Relaxed structures: Ti3InO

In Ti3InO, every Ti atom was replaced by Ge, Sn or Hf. Each began in the structure of Ti3InO, and the atoms and the lattice relaxed within its symmetry.

Ti3InO (Cmcm), relaxed in PBEsol (VASP):
{"group": "Cmcm", "cell": {"a": 3.055, "b": 11.026, "c": 8.647}, "sites": [["In", "4c", 0, 0.2519, 0.25], ["O", "4a", 0, 0, 0], ["Ti", "4c", 0, 0.0232, 0.75], ["Ti", "8f", 0, 0.3796, 0.5256]]}

Ge3InO (Cmcm), unstable to distortion according to a learned potential, relaxed in PBEsol (VASP):
{"group": "Cmcm", "cell": {"a": 2.914, "b": 11.436, "c": 10.77}, "sites": [["Ge", "4c", 0, 0.0926, 0.25], ["Ge", "8f", 0, 0.3644, 0.5322], ["In", "4c", 0, 0.3513, 0.25], ["O", "4a", 0, 0, 0]]}

Sn3InO (Cmcm), unstable to distortion according to a learned potential, relaxed in PBEsol (VASP):
{"group": "Cmcm", "cell": {"a": 3.249, "b": 13.532, "c": 9.993}, "sites": [["In", "4c", 0, 0.2805, 0.25], ["O", "4a", 0, 0, 0], ["Sn", "4c", 0, 0.0118, 0.75], ["Sn", "8f", 0, 0.3666, 0.5443]]}

Hf3InO (Cmcm), relaxed in PBEsol (VASP):
{"group": "Cmcm", "cell": {"a": 3.251, "b": 11.451, "c": 9.271}, "sites": [["Hf", "4c", 0, 0.0271, 0.75], ["Hf", "8f", 0, 0.3728, 0.5254], ["In", "4c", 0, 0.2491, 0.25], ["O", "4a", 0, 0, 0]]}

Hf3InO (Cmcm), held on the lattice of Ti3InO, relaxed in r2SCAN (VASP):
{"group": "Cmcm", "cell": {"a": 3.059, "b": 11.093, "c": 8.8}, "sites": [["Hf", "4c", 0, 0.0276, 0.75], ["Hf", "8f", 0, 0.3687, 0.5292], ["In", "4c", 0, 0.2525, 0.25], ["O", "4a", 0, 0, 0]]}

Hf3InO (Cmcm), held on the lattice of Ti3InO, relaxed in PBEsol (VASP):
{"group": "Cmcm", "cell": {"a": 3.055, "b": 11.026, "c": 8.647}, "sites": [["Hf", "4c", 0, 0.0284, 0.75], ["Hf", "8f", 0, 0.3692, 0.5321], ["In", "4c", 0, 0.254, 0.25], ["O", "4a", 0, 0, 0]]}
